Computed properties of Ca6SSe3Te2 (C2/m)

This crystal was modelled from Ba6SSe3Te2 (C2/m) by replacing Ba by Ca.

We optimised the atoms and lattice with plane-wave r2SCAN in our DFT code, keeping the symmetry. We then ran the hybrid HSE06 (our DFT code) on the result.

Computing times, on virtual CPUs of a shared AMD EPYC server
Method | k-points | One run
r2SCAN (our DFT code) | 6×3×6 | 2.3 min on 1 CPU
r2SCAN+rVV10 (our DFT code) | 6×3×6 | 56 s on 4 CPUs
MS-PBEl (VASP) | 6×3×6 | not given
PBE0+SOC (our DFT code) | 4×2×4 | 3.6 min on 8 CPUs
HSE06 (our DFT code) | 4×2×4 | 88 s on 2 CPUs
One run is the wall time to compute the 12-atom cell from scratch, at fixed geometry with those k-points, plus any analysis of its bands, orbitals and charges, which differs between methods. Semilocal runs correct the energies, forces and stresses of HSE06 (our DFT code) for a coarse k-mesh, and a single run's time leaves them out.

Spin-orbit coupling is left out of the properties listed below, though the crystal holds Te. The formation energy's elemental references include the S8 molecule. For the thermal conductivity, force constants were fitted to randomly displaced supercells, with k-meshes of their own, for the phonons' Boltzmann equation with three-phonon, four-phonon and isotope scattering. The crystal is perfect, ordered and at its 0 K volume, and conduction and scattering by electrons are left out. With r2SCAN or PBEsol, half of about 90 measured crystals came within a fifth and nine in ten within a factor of 2, not counting the softest and most anharmonic, for which no value is given. Heat that tunnels between modes is added, by Wigner's formula. A random alloy can conduct several times less than an ordered one, and tens of times less if its masses differ widely. A learned potential lacks long-range dipole forces, and is typically 10 to 25% from DFT. The HSE06 k-mesh is coarse, which can put its gap about 0.05 eV off.

The crystal is monoclinic (C2/m). Its primitive cell in POSCAR format:
Ca6SSe3Te2
1.0
0 4.2722 0
-1.968 0 8.3483
9.3287 -2.1361 0.0028
S Se Te Ca
1 3 2 6
Direct
0 0.5 0
0 0 0
0.334 0.6639 0.6679
0.666 0.3361 0.3321
0.3332 0.1679 0.6664
0.6668 0.8321 0.3336
0.1607 0.0937 0.3214
0.8393 0.9063 0.6786
0.1616 0.5692 0.3233
0.8384 0.4308 0.6767
0.4969 0.7393 0.9939
0.5031 0.2607 0.0061

Band gap (eV): r2SCAN gives 2.06, HSE06 gives 2.49
Formation energy (eV/atom): r2SCAN gives −2.181
Volume per atom (Å³): r2SCAN gives 27.73
Mean lattice thermal conductivity at 300 K (W/(m K)): r2SCAN gives 4.57

In r2SCAN the gap is indirect; the valence edge is mainly Te p and Se p; the conduction edge is mainly Ca d.

At 0 K, r2SCAN finds no imaginary vibration at the zone centre.